Cubic Ba4O3F from first principles

The starting structure is a calculated one from the Alexandria database (agm003562474).

r2SCAN: meta-GGA DFT (our DFT code), gave the structure
PBEsol: plane-wave DFT (our DFT code), relaxed for itself
SevenNet-0: machine-learned potential, relaxed for itself

Computing times, on virtual CPUs of a shared AMD EPYC server
Method | k-points | One run
r2SCAN (our DFT code) | 7×7×7 | 21 s on 1 CPU
r2SCAN (VASP) | 7×7×7 | not given
PBEsol (our DFT code) | 7×7×7 | 18 s on 1 CPU
r2SCAN (our DFT code, second run) | 7×7×7 | 13 s on 1 CPU
r2SCAN-L (VASP) | 7×7×7 | not given
HSE06 (our DFT code) | 6×6×6 | 29 s on 4 CPUs
HISS (our DFT code) | 6×6×6 | 30 s on 4 CPUs
SevenNet-0 | n/a | under 1 s on 1 CPU
One run is the wall time to compute the 8-atom cell from scratch, at fixed geometry with those k-points, plus any analysis of its bands, orbitals and charges, which differs between methods.

The resistivity is only the part that phonons cause in a perfect, ordered crystal, by the Boltzmann equation with harmonic phonons and no thermal expansion. In tests, half of 74 compounds measured 1.1 to 2 times r2SCAN's value, or 1.2 to 2.1 times PBEsol's, in part from their defects. A quarter measured more, carbides often several times as much, and a few about a third less than was computed. Oxides are less sure: in IrO₂, both functionals give only about a quarter of a clean crystal's value.

The crystal is cubic (Pm-3m). Its primitive cell in JSON:
{"lattice_angstrom": [[5.5272, 0.0, 0.0], [0.0, 5.5272, 0.0], [0.0, 0.0, 5.5272]], "species": ["O", "O", "O", "F", "Ba", "Ba", "Ba", "Ba"], "fractional": [[0.5, 0.0, 0.0], [0.0, 0.5, 0.0], [0.0, 0.0, 0.5], [0.5, 0.5, 0.5], [0.0, 0.0, 0.0], [0.0, 0.5, 0.5], [0.5, 0.0, 0.5], [0.5, 0.5, 0.0]]}

Property | r2SCAN | PBEsol | SevenNet-0
Formation energy (eV/atom) | −2.774 | −2.622 | −2.590
Volume per atom (Å³) | 21.11 | 20.44 | 22.80
Resistivity from phonons at 300 K (mean over directions), in μΩ cm | n/a | 37.1 | n/a
Bulk modulus (GPa) | n/a | 74 | 57

It has no band gap in r2SCAN, and the states at the Fermi level are mainly Ba d. It has none in HSE06 or HISS either.

At 0 K, PBEsol finds no imaginary vibration in a supercell of 64 atoms.